Mn6OF11 (Amm2)

The starting structure is Materials Project mp-849465.

Method
VASP relaxed the atoms and the lattice in PBE+U, with PBE PAW potentials (O, F, Mn_pv), a 520 eV cutoff, Gaussian smearing of 0.05 eV, U = 3.9 eV on Mn d and 7×4×4 k-points along the computed cell's own vectors. r2SCAN was run once at that geometry, with no U, from the same starting spins. The spins are collinear and spin–orbit coupling is left out, so no moment has an orbital part. An atom's moment is the part within a sphere round it, so the atoms' moments needn't add up to the cell's. In a test, such moments on V to Ni lay typically 0.2 to 0.4 μB from measured ordered moments. In a test, a search of spin orders like the one below ended with antiparallel spins for three in four known antiferromagnets, and with parallel ones for seven in eight ferromagnets.

Computing times, on virtual CPUs of a shared server
Method | k-points | Work | Runs | Total CPU time
PBE+U (VASP) | 7×4×4 | 1 cell of 18 atoms, relaxed | 8 | 7.6 h
r2SCAN (VASP) | 7×4×4 | 1 cell of 18 atoms, fixed geometry | 1 | 2.7 h
A total includes any relaxation, mostly from another method's geometry, and further runs for band edges, spin states, other properties or references, whose cells and meshes can differ.

The PBE+U formation energy is against the pure elements, each relaxed by the same method but with no U on Mn. It includes the fitted corrections of Wang et al. (2021) that the Materials Project uses: −0.687 eV for each O, −0.462 eV for each F and −1.668 eV for each Mn. In a test on known compounds, such values lay typically 0.05 eV per atom from measured enthalpies, and over 0.18 in one case of ten. It doesn't show whether the crystal is stable against other compounds.

Results
Net spin moment of the 18-atom cell: PBE+U gives 19.00 μB, r2SCAN gives 19.00 μB
Formation energy: PBE+U gives −2.849 eV/atom
Volume: PBE+U gives 13.38 Å³ per atom

In PBE+U the state given has antiparallel spins that don't cancel, and a gap at the computed k-points. Its spins started with sizes of 5 μB on Mn. The crystal was first relaxed from a start with parallel spins, and two other patterns of signs were then tried at that geometry. The lower lay 2 meV per atom of Mn below the first state, so it was relaxed in its turn and is the one given. The first had parallel spins, with a net moment of 29.00 μB for this cell. So small a difference leaves the true order open. The relaxation kept the symmetry of the atoms and their starting spins. Any distortions of under 0.02 Å were then averaged out.

Structure
The crystal is orthorhombic, Amm2 (No. 38), with a = 3.282 Å, b = 7.067 Å, c = 20.765 Å. These and the sites are of the conventional cell, and the computed one has 18 atoms.

Element | Site | Position | Spin moment in PBE+U (μB) | Spin moment in r2SCAN (μB)
O | 2b | 1/2, 0, 0.5993 | −0.19 | −0.07
F | 2b | 1/2, 0, 0.9325 | 0.02 | 0.03
F | 4d | 0, 0.1938, 0.4996 | 0.04 | 0.07
F | 4d | 0, 0.3039, 0.3321 | −0.02 | −0.03
F | 4d | 0, 0.1945, 0.1699 | 0.06 | 0.08
F | 2b | 1/2, 0, 0.7245 | −0.02 | 0.00
F | 2b | 1/2, 0, 0.4058 | 0.04 | 0.06
F | 2b | 1/2, 0, 0.2727 | 0.06 | 0.08
F | 2b | 1/2, 0, 0.0648 | 0.06 | 0.07
Mn | 2a | 0, 0, 0.9989 | 4.68 | 4.62
Mn | 2b | 1/2, 0, 0.8290 | −4.68 | −4.62
Mn | 2b | 1/2, 0, 0.5063 | 4.41 | 4.31
Mn | 2a | 0, 0, 0.6571 | 4.39 | 4.28
Mn | 2a | 0, 0, 0.3376 | 4.68 | 4.62
Mn | 2b | 1/2, 0, 0.1686 | 4.69 | 4.63